Relaxed structures: Cd2HgO3

In Cd2HgO3, one Cd atom in 8 was replaced by Au, Tl or Bi. All runs used one cell of 24 atoms, in which the atoms and the lattice relaxed.

Cd2HgO3 (R-3m), relaxed in r2SCAN (our DFT code):
{"group": "R-3m", "cell": {"a": 3.42, "c": 26.827}, "sites": [["Cd", "6c", 0, 0, 0.2161], ["Hg", "3a", 0, 0, 0], ["O", "3b", 0, 0, 0.5], ["O", "6c", 0, 0, 0.0736]]}

Cd2HgO3 (R-3m), relaxed in N12 (VASP):
{"group": "R-3m", "cell": {"a": 3.432, "c": 26.759}, "sites": [["Cd", "6c", 0, 0, 0.2159], ["Hg", "3a", 0, 0, 0], ["O", "3b", 0, 0, 0.5], ["O", "6c", 0, 0, 0.0742]]}

Au substituting for Cd in Cd2HgO3 (R-3m), 1 in 8, relaxed in r2SCAN (our DFT code):
24
Lattice="-3.5149 -5.9294 0.2076 -3.3775 5.8501 0 0.2231 -3.7713 -8.8321" pbc="T T T"
Hg -1.598 -6.773 -8.711
Hg -3.073 -3.724 -8.584
O -1.778 -1.025 -6.98
O -3.466 1.898 -6.98
O -5.189 -1.046 -6.729
O -3.546 -3.997 -6.645
Cd -1.774 -2.974 -5.763
Cd -3.386 -0.005 -5.738
Cd -3.543 -6.001 -5.552
Cd -5.28 -2.992 -5.552
O -0.217 -2.075 -4.528
O -1.613 1.019 -4.414
O -3.493 -1.809 -4.187
O -5.002 0.805 -4.187
Cd -3.324 -3.869 -3.01
Au -4.923 -0.892 -2.975
Cd -1.564 -0.898 -3.029
Cd -3.248 2.019 -3.029
O -3.075 -5.864 -1.903
O -1.575 -2.859 -1.853
O -4.927 -2.656 -1.903
O -2.488 0.514 -1.504
Hg -5.205 -2.909 0.095
Hg -6.81 -0.128 0.095

Au substituting for Cd in Cd2HgO3 (R-3m), 1 in 8, relaxed in PBEsol (our DFT code):
24
Lattice="-3.5023 -5.917 0.1641 -3.3731 5.8424 0 0.1699 -3.7969 -8.825" pbc="T T T"
Hg -1.659 -6.8 -8.726
Hg -3.104 -3.74 -8.582
O -1.772 -1.016 -6.976
O -3.453 1.894 -6.976
O -5.182 -1.044 -6.739
O -3.536 -3.989 -6.633
Cd -1.774 -2.972 -5.795
Cd -3.391 -0.01 -5.751
Cd -3.545 -6.001 -5.575
Cd -5.283 -2.991 -5.575
O -0.258 -2.096 -4.528
O -1.634 1.004 -4.41
O -3.533 -1.795 -4.182
O -5.007 0.759 -4.182
Cd -3.351 -3.882 -3.06
Au -4.958 -0.915 -2.997
Cd -1.608 -0.921 -3.036
Cd -3.288 1.99 -3.036
O -3.111 -5.892 -1.961
O -4.972 -2.67 -1.961
O -1.632 -2.889 -1.881
O -2.501 0.504 -1.524
Hg -5.196 -2.885 0.044
Hg -6.783 -0.136 0.044

Au substituting for Cd in Cd2HgO3 (R-3m), 1 in 8, relaxed in N12 (VASP):
24
Lattice="-3.5511 -5.9581 0.1232 -3.3843 5.8618 0 0.1065 -3.8463 -8.8789" pbc="T T T"
Hg -1.746 -6.87 -8.797
Hg -3.207 -3.805 -8.645
O -1.813 -1.034 -7.008
O -3.494 1.878 -7.008
O -5.253 -1.079 -6.789
O -3.583 -4.023 -6.664
Cd -1.811 -2.999 -5.846
Cd -3.453 -0.04 -5.793
Cd -3.626 -6.056 -5.642
Cd -5.366 -3.043 -5.642
O -0.294 -2.123 -4.564
O -1.664 0.994 -4.439
O -3.587 -1.816 -4.217
O -5.058 0.733 -4.217
Cd -3.415 -3.925 -3.111
Au -5.035 -0.953 -3.057
Cd -1.642 -0.947 -3.068
Cd -3.333 1.982 -3.068
O -3.192 -5.957 -2.033
O -5.063 -2.717 -2.033
O -1.688 -2.929 -1.918
O -2.583 0.463 -1.571
Hg -5.248 -2.937 -0.004
Hg -6.859 -0.145 -0.004

Tl substituting for Cd in Cd2HgO3 (R-3m), 1 in 8, relaxed in r2SCAN (our DFT code):
{"group": "R3m", "cell": {"a": 6.874, "c": 27.018}, "sites": [["Cd", "3a", 0, 0, 0.2839], ["Cd", "9b", 0.0008, 0.5004, 0.7157], ["Cd", "9b", 0.1675, 0.335, 0.6164], ["Hg", "3a", 0, 0, 0.4995], ["Hg", "9b", 0.1681, 0.3363, 0.834], ["O", "3a", 0, 0, 0.0001], ["O", "3a", 0, 0, 0.4257], ["O", "3a", 0, 0, 0.5734], ["O", "9b", 0.1668, 0.3336, 0.76], ["O", "9b", 0.1676, 0.3352, 0.9077], ["O", "9b", 0.1676, 0.3353, 0.3336], ["Tl", "3a", 0, 0, 0.7154]]}

Tl substituting for Cd in Cd2HgO3 (R-3m), 1 in 8, relaxed in PBEsol (our DFT code):
{"group": "R3m", "cell": {"a": 6.855, "c": 26.873}, "sites": [["Cd", "3a", 0, 0, 0.7161], ["Cd", "9b", 0.0015, 0.5008, 0.717], ["Cd", "9b", 0.167, 0.334, 0.6178], ["Hg", "3a", 0, 0, 0.5005], ["Hg", "9b", 0.0031, 0.5015, 0.4993], ["O", "3a", 0, 0, 0.4265], ["O", "3a", 0, 0, 0.5746], ["O", "3a", 0, 0, 0.9999], ["O", "9b", 0.0011, 0.5006, 0.5735], ["O", "9b", 0.0019, 0.501, 0.4254], ["O", "9b", 0.0024, 0.5012, 0.9997], ["Tl", "3a", 0, 0, 0.2844]]}

Tl substituting for Cd in Cd2HgO3 (R-3m), 1 in 8, relaxed in N12 (VASP):
{"group": "R3m", "cell": {"a": 6.894, "c": 26.95}, "sites": [["Cd", "3a", 0, 0, 0.284], ["Cd", "9b", 0.0007, 0.5004, 0.7156], ["Cd", "9b", 0.1676, 0.3352, 0.6164], ["Hg", "3a", 0, 0, 0.4996], ["Hg", "9b", 0.168, 0.3359, 0.834], ["O", "3a", 0, 0, 0.0003], ["O", "3a", 0, 0, 0.4251], ["O", "3a", 0, 0, 0.574], ["O", "9b", 0.0011, 0.5006, 0.4259], ["O", "9b", 0.1676, 0.3353, 0.9083], ["O", "9b", 0.1683, 0.3366, 0.3338], ["Tl", "3a", 0, 0, 0.7151]]}

Bi substituting for Cd in Cd2HgO3 (R-3m), 1 in 8, relaxed in r2SCAN (our DFT code):
{"group": "R3m", "cell": {"a": 6.911, "c": 27.15}, "sites": [["Bi", "3a", 0, 0, 0.2837], ["Cd", "3a", 0, 0, 0.7156], ["Cd", "9b", 0.0026, 0.5013, 0.7184], ["Cd", "9b", 0.1677, 0.3355, 0.6181], ["Hg", "3a", 0, 0, 0.5015], ["Hg", "9b", 0.0071, 0.5035, 0.4986], ["O", "3a", 0, 0, 0.427], ["O", "3a", 0, 0, 0.576], ["O", "3a", 0, 0, 0.9998], ["O", "9b", 0.0039, 0.502, 0.4247], ["O", "9b", 0.0059, 0.503, 0.9996], ["O", "9b", 0.0092, 0.5046, 0.5728]]}

Bi substituting for Cd in Cd2HgO3 (R-3m), 1 in 8, relaxed in PBEsol (our DFT code):
{"group": "R3m", "cell": {"a": 6.886, "c": 27.024}, "sites": [["Bi", "3a", 0, 0, 0.7162], ["Cd", "3a", 0, 0, 0.2843], ["Cd", "9b", 0.0018, 0.5009, 0.7152], ["Cd", "9b", 0.168, 0.3359, 0.615], ["Hg", "3a", 0, 0, 0.4986], ["Hg", "9b", 0.17, 0.34, 0.8348], ["O", "3a", 0, 0, 0.0005], ["O", "3a", 0, 0, 0.424], ["O", "3a", 0, 0, 0.5731], ["O", "9b", 0.1684, 0.3369, 0.9087], ["O", "9b", 0.1689, 0.3378, 0.3336], ["O", "9b", 0.1706, 0.3413, 0.7606]]}

Bi substituting for Cd in Cd2HgO3 (R-3m), 1 in 8, relaxed in N12 (VASP):
{"group": "R3m", "cell": {"a": 6.929, "c": 27.081}, "sites": [["Bi", "3a", 0, 0, 0.716], ["Cd", "3a", 0, 0, 0.2846], ["Cd", "9b", 0.0024, 0.5012, 0.7151], ["Cd", "9b", 0.1679, 0.3358, 0.615], ["Hg", "3a", 0, 0, 0.4984], ["Hg", "9b", 0.1708, 0.3416, 0.8347], ["O", "3a", 0, 0, 0.0003], ["O", "3a", 0, 0, 0.4233], ["O", "3a", 0, 0, 0.5735], ["O", "9b", 0.1685, 0.3371, 0.9092], ["O", "9b", 0.1702, 0.3403, 0.3339], ["O", "9b", 0.1703, 0.3405, 0.7599]]}
